ReSSe (Cm)

This crystal was modelled from MoSSe (Cm; itself made from MoSe2 by substitution) by replacing Mo by V, then replacing V by Re.

We optimised the atoms and lattice with plane-wave r2SCAN+D3(BJ) in VASP, keeping the symmetry.

Computing times, on virtual CPUs of a shared AMD EPYC server
Method | k-points | One run
r2SCAN+D3(BJ) (VASP) | 11×7×11 | not given
r2SCAN+D3(BJ) (GPAW) | 11×7×11 | 12 min on 8 CPUs
One run is the wall time to compute the 6-atom cell from scratch, at fixed geometry with those k-points, plus any analysis of its bands, orbitals and charges, which differs between methods.

The formation energy's elemental references include the S8 molecule. The density of states is a broadened average over interpolated bands, and can be 20% or more from the value at the Fermi level itself.

Property | r2SCAN+D3(BJ)
Formation energy (eV/atom) | −0.364
Volume per atom (Å³) | 19.17
Density of states at E_F (states/eV per atom) | 0.25

It has no band gap in r2SCAN+D3(BJ), and the states at the Fermi level are mainly Re d.

The crystal is monoclinic (Cm). Its primitive cell in JSON:
{"lattice_angstrom": [[0.0, 3.0799, 0.0], [-0.8772, 0.0, 5.7573], [6.5073, -1.54, -0.135]], "species": ["S", "S", "Se", "Se", "Re", "Re"], "fractional": [[0.3963, 0.117, 0.7926], [0.1274, 0.7207, 0.2547], [0.6205, 0.2014, 0.241], [0.8565, 0.6136, 0.713], [0.0002, 0.3807, 0.0004], [0.5002, 0.8004, 0.0004]]}